Relaxed structures: InAl5As3Sb3

In InAl5As3Sb3, every Sb atom was replaced by P or Bi. Each began in the structure of InAl5As3Sb3, and the atoms and the lattice relaxed within its symmetry.

InAl5As3Sb3 (P3m1), relaxed in PBEsol (VASP):
{"group": "P3m1", "cell": {"a": 4.239, "c": 20.775}, "sites": [["Al", "1a", 0, 0, 0.0009], ["Al", "1a", 0, 0, 0.5031], ["Al", "1b", "1/3", "2/3", 0.1753], ["Al", "1c", "2/3", "1/3", 0.3285], ["Al", "1c", "2/3", "1/3", 0.8269], ["As", "1b", "1/3", "2/3", 0.5372], ["As", "1c", "2/3", "1/3", 0.2098], ["As", "1c", "2/3", "1/3", 0.709], ["In", "1b", "1/3", "2/3", 0.6645], ["Sb", "1a", 0, 0, 0.3749], ["Sb", "1a", 0, 0, 0.8729], ["Sb", "1b", "1/3", "2/3", 0.047]]}

InAl5As3Sb3 (P3m1), relaxed in LDA (GPAW):
{"group": "P3m1", "cell": {"a": 4.195, "c": 20.552}, "sites": [["Al", "1a", 0, 0, 0.0008], ["Al", "1a", 0, 0, 0.5032], ["Al", "1b", "1/3", "2/3", 0.175], ["Al", "1c", "2/3", "1/3", 0.3288], ["Al", "1c", "2/3", "1/3", 0.8271], ["As", "1b", "1/3", "2/3", 0.5374], ["As", "1c", "2/3", "1/3", 0.2098], ["As", "1c", "2/3", "1/3", 0.7088], ["In", "1b", "1/3", "2/3", 0.6646], ["Sb", "1a", 0, 0, 0.375], ["Sb", "1a", 0, 0, 0.8728], ["Sb", "1b", "1/3", "2/3", 0.0468]]}

InAl5As3Sb3 (P3m1), relaxed in MS1 (VASP):
{"group": "P3m1", "cell": {"a": 4.261, "c": 20.901}, "sites": [["Al", "1a", 0, 0, 0.0006], ["Al", "1a", 0, 0, 0.503], ["Al", "1b", "1/3", "2/3", 0.1747], ["Al", "1c", "2/3", "1/3", 0.3285], ["Al", "1c", "2/3", "1/3", 0.827], ["As", "1b", "1/3", "2/3", 0.5378], ["As", "1c", "2/3", "1/3", 0.21], ["As", "1c", "2/3", "1/3", 0.7094], ["In", "1b", "1/3", "2/3", 0.6653], ["Sb", "1a", 0, 0, 0.3746], ["Sb", "1a", 0, 0, 0.8727], ["Sb", "1b", "1/3", "2/3", 0.0464]]}

InAl5As3Sb3 (P3m1), relaxed in SOGGA11-X (VASP):
{"group": "P3m1", "cell": {"a": 4.246, "c": 20.896}, "sites": [["Al", "1a", 0, 0, 0.0007], ["Al", "1a", 0, 0, 0.5027], ["Al", "1b", "1/3", "2/3", 0.1749], ["Al", "1c", "2/3", "1/3", 0.3284], ["Al", "1c", "2/3", "1/3", 0.8269], ["As", "1b", "1/3", "2/3", 0.5378], ["As", "1c", "2/3", "1/3", 0.2102], ["As", "1c", "2/3", "1/3", 0.7093], ["In", "1b", "1/3", "2/3", 0.6649], ["Sb", "1a", 0, 0, 0.3746], ["Sb", "1a", 0, 0, 0.8728], ["Sb", "1b", "1/3", "2/3", 0.0467]]}

InAl5As3P3 (P3m1), relaxed in r2SCAN (VASP):
{"group": "P3m1", "cell": {"a": 3.987, "c": 19.592}, "sites": [["Al", "1a", 0, 0, 0.0041], ["Al", "1a", 0, 0, 0.4895], ["Al", "1b", "1/3", "2/3", 0.1629], ["Al", "1c", "2/3", "1/3", 0.3308], ["Al", "1c", "2/3", "1/3", 0.8455], ["As", "1b", "1/3", "2/3", 0.5316], ["As", "1c", "2/3", "1/3", 0.2055], ["As", "1c", "2/3", "1/3", 0.7212], ["In", "1b", "1/3", "2/3", 0.6656], ["P", "1a", 0, 0, 0.3684], ["P", "1a", 0, 0, 0.883], ["P", "1b", "1/3", "2/3", 0.0419]]}

InAl5As3P3 (P3m1), relaxed in PBEsol (VASP):
{"group": "P3m1", "cell": {"a": 3.986, "c": 19.573}, "sites": [["Al", "1a", 0, 0, 0.004], ["Al", "1a", 0, 0, 0.4897], ["Al", "1b", "1/3", "2/3", 0.1627], ["Al", "1c", "2/3", "1/3", 0.3311], ["Al", "1c", "2/3", "1/3", 0.8456], ["As", "1b", "1/3", "2/3", 0.532], ["As", "1c", "2/3", "1/3", 0.2055], ["As", "1c", "2/3", "1/3", 0.721], ["In", "1b", "1/3", "2/3", 0.6656], ["P", "1a", 0, 0, 0.3684], ["P", "1a", 0, 0, 0.8828], ["P", "1b", "1/3", "2/3", 0.0416]]}

InAl5As3P3 (P3m1), relaxed in LDA (GPAW):
{"group": "P3m1", "cell": {"a": 3.956, "c": 19.411}, "sites": [["Al", "1a", 0, 0, 0.0039], ["Al", "1a", 0, 0, 0.4902], ["Al", "1b", "1/3", "2/3", 0.1629], ["Al", "1c", "2/3", "1/3", 0.3312], ["Al", "1c", "2/3", "1/3", 0.8451], ["As", "1b", "1/3", "2/3", 0.5324], ["As", "1c", "2/3", "1/3", 0.2057], ["As", "1c", "2/3", "1/3", 0.7204], ["In", "1b", "1/3", "2/3", 0.6656], ["P", "1a", 0, 0, 0.3688], ["P", "1a", 0, 0, 0.8824], ["P", "1b", "1/3", "2/3", 0.0415]]}

InAl5As3P3 (P3m1), relaxed in MS1 (VASP):
{"group": "P3m1", "cell": {"a": 4.0, "c": 19.665}, "sites": [["Al", "1a", 0, 0, 0.0038], ["Al", "1a", 0, 0, 0.4897], ["Al", "1b", "1/3", "2/3", 0.1626], ["Al", "1c", "2/3", "1/3", 0.3311], ["Al", "1c", "2/3", "1/3", 0.8454], ["As", "1b", "1/3", "2/3", 0.5319], ["As", "1c", "2/3", "1/3", 0.2056], ["As", "1c", "2/3", "1/3", 0.7208], ["In", "1b", "1/3", "2/3", 0.6657], ["P", "1a", 0, 0, 0.3687], ["P", "1a", 0, 0, 0.8828], ["P", "1b", "1/3", "2/3", 0.0417]]}

InAl5As3P3 (P3m1), relaxed in SOGGA11-X (VASP):
{"group": "P3m1", "cell": {"a": 3.992, "c": 19.657}, "sites": [["Al", "1a", 0, 0, 0.0038], ["Al", "1a", 0, 0, 0.4899], ["Al", "1b", "1/3", "2/3", 0.163], ["Al", "1c", "2/3", "1/3", 0.3307], ["Al", "1c", "2/3", "1/3", 0.8448], ["As", "1b", "1/3", "2/3", 0.5322], ["As", "1c", "2/3", "1/3", 0.2056], ["As", "1c", "2/3", "1/3", 0.7205], ["In", "1b", "1/3", "2/3", 0.6659], ["P", "1a", 0, 0, 0.3688], ["P", "1a", 0, 0, 0.8827], ["P", "1b", "1/3", "2/3", 0.042]]}

InAl5As3Bi3 (P3m1), relaxed in PBEsol (VASP):
{"group": "P3m1", "cell": {"a": 4.297, "c": 21.12}, "sites": [["Al", "1a", 0, 0, 0.0001], ["Al", "1a", 0, 0, 0.5059], ["Al", "1b", "1/3", "2/3", 0.1785], ["Al", "1c", "2/3", "1/3", 0.3279], ["Al", "1c", "2/3", "1/3", 0.8221], ["As", "1b", "1/3", "2/3", 0.5383], ["As", "1c", "2/3", "1/3", 0.211], ["As", "1c", "2/3", "1/3", 0.7062], ["Bi", "1a", 0, 0, 0.3764], ["Bi", "1a", 0, 0, 0.8709], ["Bi", "1b", "1/3", "2/3", 0.0487], ["In", "1b", "1/3", "2/3", 0.6639]]}

InAl5As3Bi3 (P3m1), relaxed in LDA (GPAW):
{"group": "P3m1", "cell": {"a": 4.257, "c": 20.911}, "sites": [["Al", "1a", 0, 0, 0.5061], ["Al", "1a", 0, 0, 0.9999], ["Al", "1b", "1/3", "2/3", 0.1784], ["Al", "1c", "2/3", "1/3", 0.3282], ["Al", "1c", "2/3", "1/3", 0.8221], ["As", "1b", "1/3", "2/3", 0.5386], ["As", "1c", "2/3", "1/3", 0.211], ["As", "1c", "2/3", "1/3", 0.7059], ["Bi", "1a", 0, 0, 0.3766], ["Bi", "1a", 0, 0, 0.8707], ["Bi", "1b", "1/3", "2/3", 0.0485], ["In", "1b", "1/3", "2/3", 0.6639]]}

InAl5As3Bi3 (P3m1), relaxed in MS1 (VASP):
{"group": "P3m1", "cell": {"a": 4.315, "c": 21.246}, "sites": [["Al", "1a", 0, 0, 0.5057], ["Al", "1a", 0, 0, 0.9998], ["Al", "1b", "1/3", "2/3", 0.1777], ["Al", "1c", "2/3", "1/3", 0.3278], ["Al", "1c", "2/3", "1/3", 0.8225], ["As", "1b", "1/3", "2/3", 0.5389], ["As", "1c", "2/3", "1/3", 0.2111], ["As", "1c", "2/3", "1/3", 0.7069], ["Bi", "1a", 0, 0, 0.3762], ["Bi", "1a", 0, 0, 0.8709], ["Bi", "1b", "1/3", "2/3", 0.048], ["In", "1b", "1/3", "2/3", 0.6646]]}

InAl5As3Bi3 (P3m1), relaxed in SOGGA11-X (VASP):
{"group": "P3m1", "cell": {"a": 4.308, "c": 21.227}, "sites": [["Al", "1a", 0, 0, 0.5055], ["Al", "1a", 0, 0, 0], ["Al", "1b", "1/3", "2/3", 0.1773], ["Al", "1c", "2/3", "1/3", 0.3278], ["Al", "1c", "2/3", "1/3", 0.8228], ["As", "1b", "1/3", "2/3", 0.5392], ["As", "1c", "2/3", "1/3", 0.2113], ["As", "1c", "2/3", "1/3", 0.7069], ["Bi", "1a", 0, 0, 0.3761], ["Bi", "1a", 0, 0, 0.8706], ["Bi", "1b", "1/3", "2/3", 0.0478], ["In", "1b", "1/3", "2/3", 0.6647]]}

InAl5As3Bi3 (P3m1), relaxed in HSE06 (VASP):
{"group": "P3m1", "cell": {"a": 4.297, "c": 21.11}, "sites": [["Al", "1a", 0, 0, 0.0001], ["Al", "1a", 0, 0, 0.5055], ["Al", "1b", "1/3", "2/3", 0.1775], ["Al", "1c", "2/3", "1/3", 0.3279], ["Al", "1c", "2/3", "1/3", 0.8231], ["As", "1b", "1/3", "2/3", 0.5386], ["As", "1c", "2/3", "1/3", 0.211], ["As", "1c", "2/3", "1/3", 0.7069], ["Bi", "1a", 0, 0, 0.376], ["Bi", "1a", 0, 0, 0.8709], ["Bi", "1b", "1/3", "2/3", 0.0479], ["In", "1b", "1/3", "2/3", 0.6645]]}

InAl5As3Bi3 (P3m1), held on the lattice of InAl5As3Sb3, relaxed in r2SCAN (VASP):
{"group": "P3m1", "cell": {"a": 4.245, "c": 20.817}, "sites": [["Al", "1a", 0, 0, 0.0002], ["Al", "1a", 0, 0, 0.5058], ["Al", "1b", "1/3", "2/3", 0.178], ["Al", "1c", "2/3", "1/3", 0.3278], ["Al", "1c", "2/3", "1/3", 0.823], ["As", "1b", "1/3", "2/3", 0.5378], ["As", "1c", "2/3", "1/3", 0.2106], ["As", "1c", "2/3", "1/3", 0.7068], ["Bi", "1a", 0, 0, 0.3763], ["Bi", "1a", 0, 0, 0.8712], ["Bi", "1b", "1/3", "2/3", 0.0485], ["In", "1b", "1/3", "2/3", 0.664]]}

InAl5As3Bi3 (P3m1), held on the lattice of InAl5As3Sb3, relaxed in PBEsol (VASP):
{"group": "P3m1", "cell": {"a": 4.239, "c": 20.775}, "sites": [["Al", "1a", 0, 0, 0.0003], ["Al", "1a", 0, 0, 0.5062], ["Al", "1b", "1/3", "2/3", 0.1791], ["Al", "1c", "2/3", "1/3", 0.3279], ["Al", "1c", "2/3", "1/3", 0.8222], ["As", "1b", "1/3", "2/3", 0.5376], ["As", "1c", "2/3", "1/3", 0.2105], ["As", "1c", "2/3", "1/3", 0.7059], ["Bi", "1a", 0, 0, 0.3766], ["Bi", "1a", 0, 0, 0.8711], ["Bi", "1b", "1/3", "2/3", 0.0492], ["In", "1b", "1/3", "2/3", 0.6635]]}

InAl5As3Bi3 (P3m1), held on the lattice of InAl5As3Sb3, relaxed in LDA (GPAW):
{"group": "P3m1", "cell": {"a": 4.195, "c": 20.553}, "sites": [["Al", "1a", 0, 0, 0.0001], ["Al", "1a", 0, 0, 0.5064], ["Al", "1b", "1/3", "2/3", 0.1789], ["Al", "1c", "2/3", "1/3", 0.328], ["Al", "1c", "2/3", "1/3", 0.8221], ["As", "1b", "1/3", "2/3", 0.5378], ["As", "1c", "2/3", "1/3", 0.2105], ["As", "1c", "2/3", "1/3", 0.7056], ["Bi", "1a", 0, 0, 0.3769], ["Bi", "1a", 0, 0, 0.871], ["Bi", "1b", "1/3", "2/3", 0.0491], ["In", "1b", "1/3", "2/3", 0.6635]]}

InAl5As3Bi3 (P3m1), held on the lattice of InAl5As3Sb3, relaxed in MS1 (VASP):
{"group": "P3m1", "cell": {"a": 4.261, "c": 20.901}, "sites": [["Al", "1a", 0, 0, 0.5059], ["Al", "1a", 0, 0, 0.9999], ["Al", "1b", "1/3", "2/3", 0.1776], ["Al", "1c", "2/3", "1/3", 0.3278], ["Al", "1c", "2/3", "1/3", 0.823], ["As", "1b", "1/3", "2/3", 0.5385], ["As", "1c", "2/3", "1/3", 0.2106], ["As", "1c", "2/3", "1/3", 0.7068], ["Bi", "1a", 0, 0, 0.3763], ["Bi", "1a", 0, 0, 0.871], ["Bi", "1b", "1/3", "2/3", 0.0479], ["In", "1b", "1/3", "2/3", 0.6647]]}

InAl5As3Bi3 (P3m1), held on the lattice of InAl5As3Sb3, relaxed in SOGGA11-X (VASP):
{"group": "P3m1", "cell": {"a": 4.246, "c": 20.897}, "sites": [["Al", "1a", 0, 0, 0], ["Al", "1a", 0, 0, 0.5057], ["Al", "1b", "1/3", "2/3", 0.178], ["Al", "1c", "2/3", "1/3", 0.3278], ["Al", "1c", "2/3", "1/3", 0.8224], ["As", "1b", "1/3", "2/3", 0.5386], ["As", "1c", "2/3", "1/3", 0.211], ["As", "1c", "2/3", "1/3", 0.7065], ["Bi", "1a", 0, 0, 0.3764], ["Bi", "1a", 0, 0, 0.8709], ["Bi", "1b", "1/3", "2/3", 0.0485], ["In", "1b", "1/3", "2/3", 0.6642]]}

InAl5As3Bi3 (P3m1), held on the lattice of InAl5As3Sb3, relaxed in HSE06 (VASP):
{"group": "P3m1", "cell": {"a": 4.239, "c": 20.799}, "sites": [["Al", "1a", 0, 0, 0.0002], ["Al", "1a", 0, 0, 0.5057], ["Al", "1b", "1/3", "2/3", 0.178], ["Al", "1c", "2/3", "1/3", 0.3278], ["Al", "1c", "2/3", "1/3", 0.823], ["As", "1b", "1/3", "2/3", 0.538], ["As", "1c", "2/3", "1/3", 0.2106], ["As", "1c", "2/3", "1/3", 0.7067], ["Bi", "1a", 0, 0, 0.3762], ["Bi", "1a", 0, 0, 0.8712], ["Bi", "1b", "1/3", "2/3", 0.0485], ["In", "1b", "1/3", "2/3", 0.6641]]}
